Crystal record: CsCuSe2 (Cmcm)

CsCuSe2 was modelled from CsCuO2 (Cmcm) by replacing O by Se.

Method
We optimised the atoms and lattice with plane-wave PBEsol in VASP, keeping the symmetry. We then ran the hybrid HSE03 (VASP) on the result.

Computing times, on virtual CPUs of a shared server
Method | k-points | One run
PBEsol (VASP) | 5×5×5 | 4.8 min on 1 CPU
HSE03 (VASP) | 3×3×3 | 3.1 min on 8 CPUs
One run is the wall time to compute the 8-atom cell from scratch, at fixed geometry with those k-points, plus any analysis of its bands, orbitals and charges, which differs between methods.

A machine-learned potential finds that this structure, once disturbed, distorts and gains at least 13 meV per atom. The HSE03 k-mesh misses a band edge, which was reached by a step of 0.21 eV along the PBEsol bands. In PBEsol, the conduction edge lies off the points of symmetry and was only roughly located, which at times puts the electron mass 10% or more off.

Structure
data_CsCuSe2
_symmetry_space_group_name_H-M 'Cmcm'
_symmetry_Int_Tables_number 63
_cell_length_a 6.324
_cell_length_b 13.722
_cell_length_c 7.029
_cell_angle_alpha 90
_cell_angle_beta 90
_cell_angle_gamma 90
loop_
_atom_site_label
_atom_site_fract_x
_atom_site_fract_y
_atom_site_fract_z
Se1 0 0.1098 0.5044
Cu1 0 0.0028 0.25
Cs1 0 0.3369 0.25

Properties
Property | Method and value
Band gap (eV) | PBEsol gives 0.75, HSE03 gives 1.12
Formation energy (eV/atom) | PBEsol gives −0.533
Volume per atom (Å³) | PBEsol gives 38.12
Harmonic-mean electron mass (m_e) | PBEsol gives 0.490
Highest TO phonon at Γ (cm⁻¹) | PBEsol gives 307

In PBEsol the gap is nearly direct; the valence edge is mainly Se p; the conduction edge is mainly Se p and Cu d. Local-orbital LDA in the program SIESTA disagrees on the volume per atom, giving 35.16 Å³. The machine-learned potential SevenNet-0 has no result, as it relaxes the crystal to another structure.

Stability
At 0 K, PBEsol finds a vibration that is very soft or unstable.